Relaxed structures: Bi2Sb4S4Te5

Sheets with different numbers of (001) layers were taken from layered Bi2Sb4S4Te5, stacked as in the bulk. Indices refer to the conventional cell of the ordered crystal (Cm). Each sheet stands free in vacuum, and its atoms and in-plane lattice relaxed.

Bi2Sb4S4Te5 (Cm), relaxed in rVV10:
{"group": "Cm", "cell": {"a": 21.978, "b": 4.24, "c": 11.259, "beta": 117.74}, "sites": [["Bi", "2a", 0.1068, 0.5, 0.1904], ["Bi", "2a", 0.4314, 0.5, 0.192], ["S", "2a", 0.1519, 0, 0.6862], ["S", "2a", 0.1666, 0.5, 0.9976], ["S", "2a", 0.1973, 0, 0.3286], ["S", "2a", 0.3325, 0, 0.9939], ["Sb", "2a", 0.0765, 0, 0.8135], ["Sb", "2a", 0.2361, 0.5, 0.8306], ["Sb", "2a", 0.2607, 0, 0.182], ["Sb", "2a", 0.3887, 0, 0.7912], ["Te", "2a", 0.035, 0.5, 0.3746], ["Te", "2a", 0.2891, 0.5, 0.6225], ["Te", "2a", 0.3541, 0.5, 0.3647], ["Te", "2a", 0.4748, 0, 0.6378], ["Te", "2a", 0.4984, 0.5, 0.9943]]}

Bi2Sb4S4Te5 (Cm), relaxed in r2SCAN+rVV10:
{"group": "Cm", "cell": {"a": 21.566, "b": 4.157, "c": 11.314, "beta": 117.48}, "sites": [["Bi", "2a", 0.1062, 0.5, 0.1827], ["Bi", "2a", 0.4311, 0.5, 0.1887], ["S", "2a", 0.1523, 0, 0.6943], ["S", "2a", 0.1669, 0.5, 0.0015], ["S", "2a", 0.1972, 0, 0.3195], ["S", "2a", 0.3338, 0, 0.987], ["Sb", "2a", 0.076, 0, 0.8176], ["Sb", "2a", 0.2364, 0.5, 0.8334], ["Sb", "2a", 0.2608, 0, 0.1794], ["Sb", "2a", 0.3888, 0, 0.7991], ["Te", "2a", 0.0336, 0.5, 0.365], ["Te", "2a", 0.2894, 0.5, 0.6319], ["Te", "2a", 0.3535, 0.5, 0.3593], ["Te", "2a", 0.4765, 0, 0.6469], ["Te", "2a", 0.4974, 0.5, 0.9938]]}

A sheet of Bi2Sb4S4Te5 (Cm), 1 layer, relaxed in r2SCAN+D3(BJ):
15
Lattice="10.9371 0.0016 0 -0.7846 4.0661 0 0 0 20.4945" pbc="T T F"
Te 4.905 0.946 6.586
Te 0.801 2.263 6.618
S 7.648 3.584 6.979
Bi 2.459 0.474 8.401
Bi 9.254 1.786 8.371
Sb 5.575 3.184 8.363
S 7.004 1.351 10.248
Te 0.014 0.003 10.289
S 3.095 2.706 10.337
Sb 4.715 0.91 11.888
Sb 7.609 3.577 12.065
Sb 0.855 2.274 12.305
S 5.385 3.148 13.294
Te 9.24 1.783 13.811
Te 2.511 0.484 13.945

A sheet of Bi2Sb4S4Te5 (Cm), 1 layer, relaxed in rVV10:
15
Lattice="11.1261 0.0032 0 -0.7975 4.1334 0 0 0 20.4945" pbc="T T F"
Te 4.982 0.961 6.541
Te 0.816 2.301 6.541
S 7.777 3.644 6.911
Bi 9.416 1.817 8.306
Bi 2.499 0.482 8.363
Sb 5.668 3.237 8.353
Te 0.003 0.001 10.282
S 7.127 1.375 10.256
S 3.169 2.755 10.305
Sb 4.8 0.926 11.925
Sb 7.745 3.638 12.11
Sb 0.861 2.31 12.347
S 5.471 3.199 13.361
Te 9.41 1.816 13.888
Te 2.555 0.493 14.011

A sheet of Bi2Sb4S4Te5 (Cm), 1 layer, relaxed in r2SCAN+rVV10:
15
Lattice="10.9365 0.0018 0 -0.7845 4.0655 0 0 0 20.4945" pbc="T T F"
Te 4.903 0.946 6.587
Te 0.803 2.263 6.618
S 7.645 3.584 6.976
Bi 2.459 0.474 8.401
Bi 9.252 1.785 8.368
Sb 5.573 3.184 8.366
S 7.006 1.352 10.246
Te 0.013 0.002 10.288
S 3.091 2.705 10.339
Sb 4.714 0.91 11.895
Sb 7.611 3.577 12.065
Sb 0.858 2.274 12.299
S 5.384 3.147 13.3
Te 9.243 1.783 13.809
Te 2.51 0.484 13.944

A sheet of Bi2Sb4S4Te5 (Cm), 2 layers, relaxed in r2SCAN+D3(BJ):
30
Lattice="10.954 0.0017 0 -0.7857 4.0721 0 0 0 30.4675" pbc="T T F"
Te 4.945 0.954 6.539
Te 0.835 2.273 6.574
S 7.676 3.593 6.958
Bi 2.484 0.479 8.333
Sb 5.608 3.194 8.326
Bi 9.276 1.79 8.357
S 7.065 1.363 10.155
Te 0.052 0.01 10.256
S 3.08 2.706 10.352
Sb 4.748 0.916 11.88
Sb 7.654 3.589 12.014
Sb 0.962 2.297 12.207
S 5.421 3.158 13.27
Te 9.27 1.789 13.729
Te 2.595 0.501 13.89
Te 6.653 1.284 16.597
Te 10.027 4.047 16.645
S 2.59 2.612 17.02
Bi 4.21 0.812 18.387
Sb 0.515 2.211 18.431
Bi 7.535 3.566 18.39
S 1.948 0.376 20.29
S 8.991 1.735 20.317
Te 5.113 3.098 20.306
Sb 9.824 4.007 21.888
Sb 2.555 2.605 22.087
Sb 6.742 1.301 22.322
S 0.318 2.173 23.295
Te 4.196 0.81 23.828
Te 7.613 3.581 23.953

A sheet of Bi2Sb4S4Te5 (Cm), 2 layers, relaxed in rVV10:
30
Lattice="11.1521 0.0005 0 -0.8004 4.1482 0 0 0 30.4675" pbc="T T F"
Te 5.006 0.966 6.521
Te 0.836 2.313 6.533
S 7.808 3.658 6.904
Bi 2.516 0.486 8.337
Bi 9.443 1.822 8.303
Sb 5.696 3.25 8.327
S 7.163 1.382 10.206
Te 0.02 0.004 10.269
S 3.179 2.765 10.314
Sb 4.82 0.93 11.919
Sb 7.762 3.649 12.058
Sb 0.936 2.332 12.296
S 5.496 3.212 13.358
Te 9.435 1.82 13.821
Te 2.61 0.504 13.99
Te 6.781 1.308 16.482
Te 10.222 4.124 16.583
S 2.662 2.665 16.935
Bi 4.303 0.83 18.312
Bi 7.676 3.632 18.318
Sb 0.536 2.255 18.409
S 2.006 0.387 20.283
S 9.194 1.774 20.258
Te 5.213 3.157 20.279
Sb 10.017 4.084 21.9
Sb 2.616 2.656 22.115
Sb 6.866 1.325 22.347
S 0.329 2.215 23.338
Te 4.297 0.829 23.887
Te 7.769 3.65 23.993

A sheet of Bi2Sb4S4Te5 (Cm), 2 layers, relaxed in r2SCAN+rVV10:
30
Lattice="10.9547 0.0012 0 -0.786 4.0734 0 0 0 30.4675" pbc="T T F"
Te 4.946 0.954 6.537
Te 0.839 2.274 6.572
S 7.679 3.594 6.95
Bi 2.487 0.48 8.333
Bi 9.28 1.791 8.348
Sb 5.61 3.195 8.323
S 7.066 1.363 10.156
Te 0.052 0.01 10.251
S 3.088 2.708 10.343
Sb 4.748 0.916 11.877
Sb 7.654 3.589 12.009
Sb 0.957 2.297 12.21
S 5.423 3.159 13.272
Te 9.273 1.789 13.731
Te 2.591 0.5 13.894
Te 6.653 1.284 16.595
Te 10.026 4.047 16.644
S 2.59 2.612 17.018
Bi 4.209 0.812 18.387
Sb 0.513 2.211 18.436
Bi 7.534 3.566 18.392
S 1.948 0.376 20.293
S 8.99 1.735 20.318
Te 5.112 3.099 20.309
Sb 9.822 4.008 21.896
Sb 2.555 2.605 22.089
Sb 6.74 1.3 22.324
S 0.315 2.173 23.302
Te 4.196 0.81 23.83
Te 7.61 3.581 23.957
